Crystal record: GaAl7N2As6 (Pm)

GaAl7N2As6 was derived from InAl7P2As6 (Pm; itself made from AlAs by substitution) by replacing In by Ga, then replacing P by N.

Method
Structure relaxed by r2SCAN in the program VASP. Relaxed separately: PBEsol (VASP) and the machine-learned potential PET-OMAD-S.

Computing times, on virtual CPUs of a shared Intel Xeon server
Method | k-points | One run
r2SCAN (VASP) | 4×7×2 | 6.4 min on 2 CPUs
PBEsol (VASP) | 4×7×2 | 3.1 min on 2 CPUs
OFR2 (VASP) | 4×7×2 | 3.3 min on 2 CPUs
LAK (VASP) | 4×7×2 | 6.3 min on 2 CPUs
HSE06 (VASP) | 6×10×4 | 86 min on 16 CPUs
PET-OMAD-S | n/a | under 1 s on 1 CPU
One run is the wall time to compute the 16-atom cell from scratch, at fixed geometry with those k-points, plus any analysis of its bands, orbitals and charges, which differs between methods. HSE06 (VASP) takes its exact exchange from every second k-point along each axis.

A machine-learned potential finds that this structure, once disturbed, distorts and gains at least 16 meV per atom. The density of states is a broadened average over interpolated bands, and can be 20% or more from the value at the Fermi level itself.

Structure
The crystal is monoclinic (Pm). Its primitive cell in extended XYZ format, in Å:
16
Lattice="0 -1.1704 6.4652 3.8182 0 0 0 12.5629 -0.046" pbc="T T T"
Al 1.909 8.718 4.599
Al 0 6.222 3.332
Al 1.909 2.799 1.623
Al 1.909 11.719 3.433
Al 0 8.958 1.869
Al 1.909 6.34 0.024
Al 0 2.333 4.805
N 1.909 10.599 4.994
N 0 8.139 3.632
As 1.909 5.266 2.14
As 0 2.129 0.301
As 0 11.336 1.993
As 1.909 8.686 0.361
As 0 4.677 5.19
As 1.909 1.562 3.653
Ga 0 11.087 6.102

Properties
Formation energy (eV/atom): r2SCAN gives −0.558, PBEsol gives −0.402, PET-OMAD-S gives −0.405
Volume per atom (Å³): r2SCAN gives 19.37, PBEsol gives 19.36, PET-OMAD-S gives 19.35
Density of states within 0.4 eV of E_F (states/eV per atom): r2SCAN gives 0.08, PBEsol gives 0.11

It has no band gap in r2SCAN, and the states at the Fermi level are mainly As p.

Stability
At 0 K, PET-OMAD-S finds it unstable against strain.